Relaxed structures: PdAu2Zn6

Films of PdAu2Zn6 with (100) faces were cut to different thicknesses. Each has the bulk's composition, and bare surfaces. Indices refer to the conventional cell of the ordered crystal (C2/m). The in-plane lattice was held at the bulk's, and all atoms relaxed.

PdAu2Zn6 (C2/m), relaxed in PBEsol:
{"group": "C2/m", "cell": {"a": 8.921, "b": 3.754, "c": 8.298, "beta": 110.68}, "sites": [["Au", "4i", 0.1714, 0.5, 0.5743], ["Pd", "2a", 0, 0, 0], ["Zn", "4i", 0.0004, 0, 0.33], ["Zn", "4i", 0.1589, 0.5, 0.2142], ["Zn", "4i", 0.1678, 0.5, 0.8969]]}

The (100) surface of PdAu2Zn6 (C2/m), 4.2 Å film, relaxed in r2SCAN:
9
Lattice="8.366 0 0 0 3.76 0 0 0 15.8617" pbc="T T F"
Au 5.771 0 6.498
Zn 0.184 0 6.632
Zn 2.992 0 6.632
Pd 1.588 1.88 7.931
Zn 4.384 1.88 7.931
Zn 7.158 1.88 7.931
Zn 0.184 0 9.23
Zn 2.992 0 9.23
Au 5.771 0 9.364

The (100) surface of PdAu2Zn6 (C2/m), 4.2 Å film, relaxed in PBEsol:
9
Lattice="8.2975 0 0 0 3.7542 0 0 0 15.8617" pbc="T T F"
Au 5.724 0 6.512
Zn 0.181 0 6.634
Zn 2.968 0 6.634
Pd 1.575 1.877 7.931
Zn 4.348 1.877 7.931
Zn 7.1 1.877 7.931
Zn 0.181 0 9.228
Zn 2.968 0 9.228
Au 5.724 0 9.35

The (100) surface of PdAu2Zn6 (C2/m), 8.3 Å film, relaxed in r2SCAN:
18
Lattice="8.366 0 0 0 3.76 0 0 0 20.0349" pbc="T T F"
Zn 0.338 0 6.616
Zn 3.105 0 6.642
Au 5.88 0 6.632
Zn 7.32 1.88 7.683
Pd 1.715 1.88 7.848
Zn 4.459 1.88 7.833
Zn 0.428 0 9.271
Zn 3.016 0 9.342
Au 5.641 0 9.595
Au 7.489 1.88 10.44
Zn 1.748 1.88 10.693
Zn 4.336 1.88 10.764
Zn 0.305 0 12.202
Pd 3.049 0 12.187
Zn 5.81 0 12.352
Zn 1.658 1.88 13.393
Zn 4.426 1.88 13.419
Au 7.25 1.88 13.403

The (100) surface of PdAu2Zn6 (C2/m), 8.3 Å film, relaxed in PBEsol:
18
Lattice="8.2975 0 0 0 3.7542 0 0 0 20.0349" pbc="T T F"
Zn 0.28 0 6.646
Au 5.803 0 6.634
Zn 3.039 0 6.651
Zn 4.384 1.877 7.835
Zn 7.209 1.877 7.762
Pd 1.661 1.877 7.885
Zn 0.393 0 9.291
Zn 2.986 0 9.345
Au 5.617 0 9.537
Au 7.406 1.877 10.498
Zn 1.738 1.877 10.69
Zn 4.332 1.877 10.744
Zn 0.341 0 12.2
Pd 3.063 0 12.15
Zn 5.813 0 12.273
Zn 1.686 1.877 13.384
Zn 4.445 1.877 13.389
Au 7.22 1.877 13.401

The (100) surface of PdAu2Zn6 (C2/m), 12.5 Å film, relaxed in r2SCAN:
27
Lattice="8.366 0 0 0 3.76 0 0 0 24.2081" pbc="T T F"
Au 5.839 0 6.546
Zn 0.267 0 6.641
Zn 3.055 0 6.624
Zn 7.261 1.88 7.749
Pd 1.659 1.88 7.848
Zn 4.404 1.88 7.788
Zn 0.389 0 9.285
Zn 3.031 0 9.321
Au 5.693 0 9.433
Au 7.476 1.88 10.603
Zn 1.801 1.88 10.69
Zn 4.448 1.88 10.757
Zn 0.401 0 12.086
Pd 3.176 0 12.104
Zn 5.95 0 12.122
Zn 1.903 1.88 13.451
Zn 4.551 1.88 13.519
Au 7.242 1.88 13.606
Au 0.659 0 14.775
Zn 3.32 0 14.887
Zn 5.962 0 14.923
Zn 1.947 1.88 16.421
Pd 4.693 1.88 16.36
Zn 7.456 1.88 16.459
Zn 3.296 0 17.584
Zn 6.085 0 17.567
Au 0.512 0 17.662

The (100) surface of PdAu2Zn6 (C2/m), 12.5 Å film, relaxed in PBEsol:
27
Lattice="8.2975 0 0 0 3.7542 0 0 0 24.2081" pbc="T T F"
Au 5.763 0 6.582
Zn 0.238 0 6.68
Zn 3.01 0 6.658
Zn 4.352 1.877 7.83
Zn 7.174 1.877 7.797
Pd 1.624 1.877 7.896
Zn 0.36 0 9.307
Zn 2.999 0 9.343
Au 5.656 0 9.44
Au 7.394 1.877 10.627
Zn 1.779 1.877 10.699
Zn 4.418 1.877 10.768
Zn 0.402 0 12.086
Pd 3.15 0 12.104
Zn 5.898 0 12.122
Zn 1.882 1.877 13.44
Zn 4.52 1.877 13.509
Au 7.203 1.877 13.581
Au 0.644 0 14.769
Zn 3.301 0 14.866
Zn 5.939 0 14.901
Pd 4.675 1.877 16.312
Zn 1.947 1.877 16.379
Zn 7.424 1.877 16.411
Zn 3.29 0 17.55
Zn 6.061 0 17.528
Au 0.537 0 17.626

The (100) surface of PdAu2Zn6 (C2/m), 16.7 Å film, relaxed in r2SCAN:
36
Lattice="8.366 0 0 0 3.76 0 0 0 28.3814" pbc="T T F"
Au 5.809 0 6.53
Zn 0.252 0 6.629
Zn 3.026 0 6.592
Zn 7.234 1.88 7.722
Pd 1.64 1.88 7.841
Zn 4.376 1.88 7.754
Zn 0.385 0 9.278
Zn 3.017 0 9.301
Au 5.673 0 9.414
Au 7.465 1.88 10.572
Zn 1.79 1.88 10.691
Zn 4.438 1.88 10.744
Zn 0.404 0 12.095
Pd 3.173 0 12.098
Zn 5.945 0 12.105
Zn 1.889 1.88 13.438
Zn 4.572 1.88 13.499
Au 7.277 1.88 13.523
Au 0.663 0 14.858
Zn 3.367 0 14.882
Zn 6.05 0 14.943
Zn 1.995 1.88 16.277
Pd 4.766 1.88 16.283
Zn 7.536 1.88 16.286
Zn 3.502 0 17.638
Zn 6.15 0 17.691
Au 0.475 0 17.81
Au 2.267 1.88 18.967
Zn 4.923 1.88 19.081
Zn 7.555 1.88 19.103
Pd 6.3 0 20.54
Zn 3.563 0 20.627
Zn 0.706 0 20.659
Zn 4.913 1.88 21.79
Zn 7.688 1.88 21.753
Au 2.131 1.88 21.851

The (100) surface of PdAu2Zn6 (C2/m), 16.7 Å film, relaxed in PBEsol:
36
Lattice="8.2975 0 0 0 3.7542 0 0 0 28.3814" pbc="T T F"
Zn 2.985 0 6.636
Au 5.736 0 6.577
Zn 0.225 0 6.677
Zn 4.327 1.877 7.809
Zn 7.148 1.877 7.782
Pd 1.607 1.877 7.899
Zn 0.351 0 9.309
Zn 2.984 0 9.333
Au 5.637 0 9.434
Au 7.382 1.877 10.617
Zn 1.767 1.877 10.71
Zn 4.404 1.877 10.766
Zn 0.398 0 12.107
Pd 3.145 0 12.111
Zn 5.89 0 12.12
Zn 1.867 1.877 13.438
Zn 4.534 1.877 13.505
Au 7.224 1.877 13.533
Au 0.651 0 14.848
Zn 3.34 0 14.876
Zn 6.008 0 14.943
Zn 1.985 1.877 16.261
Pd 4.73 1.877 16.27
Zn 7.477 1.877 16.274
Zn 3.47 0 17.616
Zn 6.108 0 17.672
Au 0.492 0 17.764
Au 2.238 1.877 18.947
Zn 4.891 1.877 19.048
Zn 7.523 1.877 19.072
Pd 6.268 0 20.482
Zn 0.727 0 20.599
Zn 3.548 0 20.572
Zn 4.89 1.877 21.746
Zn 7.65 1.877 21.704
Au 2.139 1.877 21.805
